Relaxed structures: Ba2LaTaO6

Biaxial strain was applied to Ba2LaTaO6 in the (0001) plane. Positive strain is tensile. The atoms and the rest of the lattice relaxed, so that the only stress is the imposed one.

Ba2LaTaO6 (R-3), relaxed in vdW-DF2 (VASP):
{"group": "R-3", "cell": {"a": 6.284, "c": 15.149}, "sites": [["Ba", "6c", 0, 0, 0.2523], ["La", "3a", 0, 0, 0], ["O", "18f", 0.0332, 0.4561, 0.2443], ["Ta", "3b", 0, 0, 0.5]]}

Ba2LaTaO6 (R-3), -1% biaxial strain in the (0001) plane, relaxed in r2SCAN (our DFT code):
{"group": "R-3", "cell": {"a": 6.095, "c": 14.972}, "sites": [["Ba", "6c", 0, 0, 0.2507], ["La", "3a", 0, 0, 0], ["O", "18f", 0.0316, 0.5749, 0.2435], ["Ta", "3b", 0, 0, 0.5]]}

Ba2LaTaO6 (R-3), -1% biaxial strain in the (0001) plane, relaxed in PBEsol (our DFT code):
{"group": "R-3", "cell": {"a": 6.061, "c": 14.823}, "sites": [["Ba", "6c", 0, 0, 0.2514], ["La", "3a", 0, 0, 0], ["O", "18f", 0.0315, 0.4516, 0.2441], ["Ta", "3b", 0, 0, 0.5]]}

Ba2LaTaO6 (R-3), -1% biaxial strain in the (0001) plane, relaxed in vdW-DF2 (VASP):
{"group": "R-3", "cell": {"a": 6.221, "c": 15.304}, "sites": [["Ba", "6c", 0, 0, 0.2507], ["La", "3a", 0, 0, 0], ["O", "18f", 0.031, 0.4558, 0.2435], ["Ta", "3b", 0, 0, 0.5]]}

Ba2LaTaO6 (R-3), -1% biaxial strain in the (0001) plane, relaxed in r2SCAN+D3(BJ)-ATM (our DFT code):
{"group": "R-3", "cell": {"a": 6.083, "c": 14.929}, "sites": [["Ba", "6c", 0, 0, 0.2507], ["La", "3a", 0, 0, 0], ["O", "18f", 0.0315, 0.5755, 0.2436], ["Ta", "3b", 0, 0, 0.5]]}

Ba2LaTaO6 (R-3), -2% biaxial strain in the (0001) plane, relaxed in r2SCAN (our DFT code):
{"group": "R-3", "cell": {"a": 6.033, "c": 15.173}, "sites": [["Ba", "6c", 0, 0, 0.2482], ["La", "3a", 0, 0, 0], ["O", "18f", 0.0286, 0.4571, 0.2423], ["Ta", "3b", 0, 0, 0.5]]}

Ba2LaTaO6 (R-3), -2% biaxial strain in the (0001) plane, relaxed in PBEsol (our DFT code):
{"group": "R-3", "cell": {"a": 6.0, "c": 15.029}, "sites": [["Ba", "6c", 0, 0, 0.2486], ["La", "3a", 0, 0, 0], ["O", "18f", 0.0284, 0.4517, 0.2429], ["Ta", "3b", 0, 0, 0.5]]}

Ba2LaTaO6 (R-3), -2% biaxial strain in the (0001) plane, relaxed in vdW-DF2 (VASP):
{"group": "R-3", "cell": {"a": 6.158, "c": 15.485}, "sites": [["Ba", "6c", 0, 0, 0.2486], ["La", "3a", 0, 0, 0], ["O", "18f", 0.0285, 0.5724, 0.2425], ["Ta", "3b", 0, 0, 0.5]]}

Ba2LaTaO6 (R-3), -2% biaxial strain in the (0001) plane, relaxed in r2SCAN+D3(BJ)-ATM (our DFT code):
{"group": "R-3", "cell": {"a": 6.022, "c": 15.126}, "sites": [["Ba", "6c", 0, 0, 0.2485], ["La", "3a", 0, 0, 0], ["O", "18f", 0.0287, 0.5722, 0.2424], ["Ta", "3b", 0, 0, 0.5]]}

Ba2LaTaO6 (R-3), -3% biaxial strain in the (0001) plane, relaxed in r2SCAN (our DFT code):
{"group": "R-3", "cell": {"a": 5.972, "c": 15.423}, "sites": [["Ba", "6c", 0, 0, 0.2447], ["La", "3a", 0, 0, 0], ["O", "18f", 0.0251, 0.5665, 0.2409], ["Ta", "3b", 0, 0, 0.5]]}

Ba2LaTaO6 (R-3), -3% biaxial strain in the (0001) plane, relaxed in PBEsol (our DFT code):
{"group": "R-3", "cell": {"a": 5.938, "c": 15.313}, "sites": [["Ba", "6c", 0, 0, 0.244], ["La", "3a", 0, 0, 0], ["O", "18f", 0.0241, 0.5709, 0.2411], ["Ta", "3b", 0, 0, 0.5]]}

Ba2LaTaO6 (R-3), -3% biaxial strain in the (0001) plane, relaxed in vdW-DF2 (VASP):
{"group": "R-3", "cell": {"a": 6.096, "c": 15.701}, "sites": [["Ba", "6c", 0, 0, 0.2459], ["La", "3a", 0, 0, 0], ["O", "18f", 0.0255, 0.4572, 0.2414], ["Ta", "3b", 0, 0, 0.5]]}

Ba2LaTaO6 (R-3), -3% biaxial strain in the (0001) plane, relaxed in r2SCAN+D3(BJ)-ATM (our DFT code):
{"group": "R-3", "cell": {"a": 5.96, "c": 15.371}, "sites": [["Ba", "6c", 0, 0, 0.2453], ["La", "3a", 0, 0, 0], ["O", "18f", 0.0252, 0.5673, 0.241], ["Ta", "3b", 0, 0, 0.5]]}

Ba2LaTaO6 (R-3), -3% biaxial strain in the (0001) plane, other dimensions held, relaxed in r2SCAN (our DFT code):
{"group": "R-3", "cell": {"a": 5.972, "c": 14.805}, "sites": [["Ba", "6c", 0, 0, 0.25], ["La", "3a", 0, 0, 0], ["O", "18f", 0.0296, 0.5768, 0.2435], ["Ta", "3b", 0, 0, 0.5]]}

Ba2LaTaO6 (R-3), -3% biaxial strain in the (0001) plane, other dimensions held, relaxed in PBEsol (our DFT code):
{"group": "R-3", "cell": {"a": 5.938, "c": 14.655}, "sites": [["Ba", "6c", 0, 0, 0.2504], ["La", "3a", 0, 0, 0], ["O", "18f", 0.0295, 0.5817, 0.2441], ["Ta", "3b", 0, 0, 0.5]]}

Ba2LaTaO6 (R-3), -3% biaxial strain in the (0001) plane, other dimensions held, relaxed in vdW-DF2 (VASP):
{"group": "R-3", "cell": {"a": 6.096, "c": 15.15}, "sites": [["Ba", "6c", 0, 0, 0.25], ["La", "3a", 0, 0, 0], ["O", "18f", 0.029, 0.4526, 0.2435], ["Ta", "3b", 0, 0, 0.5]]}

Ba2LaTaO6 (R-3), -3% biaxial strain in the (0001) plane, other dimensions held, relaxed in r2SCAN+D3(BJ)-ATM (our DFT code):
{"group": "R-3", "cell": {"a": 5.96, "c": 14.764}, "sites": [["Ba", "6c", 0, 0, 0.2501], ["La", "3a", 0, 0, 0], ["O", "18f", 0.0295, 0.5774, 0.2436], ["Ta", "3b", 0, 0, 0.5]]}
